Crystal record: PtCu3As2 (P-4m2)

The starting structure is that of Cu2As (P4/nmm), with 1/4 of the Cu replaced by Pt in one ordered arrangement.

Method
We optimised the atoms and lattice with plane-wave LDA in Quantum ESPRESSO, keeping the symmetry. For comparison we relaxed it with the machine-learned potential MACE-MPA-0.

Computing times, on virtual CPUs of a shared server
Method | k-points | One run
LDA (Quantum ESPRESSO) | 10×10×7 | 2 min on 4 CPUs
MACE-MPA-0 | n/a | under 1 s on 1 CPU
One run is the wall time to compute the 6-atom cell from scratch, at fixed geometry with those k-points, plus any analysis of its bands, orbitals and charges, which differs between methods.

A machine-learned potential finds that this structure, once disturbed, distorts and gains at least 7 meV per atom. The density of states is a broadened average over interpolated bands, and can be 20% or more from the value at the Fermi level itself. The k-mesh alone can make changes of about 3% in the density of states, so its trend here is hardly resolved.

Structure
The crystal is tetragonal (P-4m2). Its primitive cell in JSON:
{"lattice_angstrom": [[0.0, 2.6974, -2.6974], [0.0, 2.6974, 2.6974], [5.843, 0.0, 0.0]], "species": ["Cu", "Cu", "Cu", "As", "As", "Pt"], "fractional": [[0.5, 0.5, 0.0], [0.5, 0.0, 0.2989], [0.0, 0.5, 0.7011], [0.5, 0.0, 0.7031], [0.0, 0.5, 0.2969], [0.0, 0.0, 0.0]]}

Stability
At 0 K, MACE-MPA-0 finds it unstable, with imaginary vibration in a supercell of 48 atoms (down to 28i cm⁻¹).

Properties
Property | Method and value
Formation energy (eV/atom) | LDA gives −0.024, MACE-MPA-0 gives −0.048
Volume per atom (Å³) | LDA gives 14.17, MACE-MPA-0 gives 15.18
Bulk modulus (GPa) | MACE-MPA-0 gives 112
Density of states at E_F (states/eV per atom) | LDA gives 0.38

It has no band gap in LDA.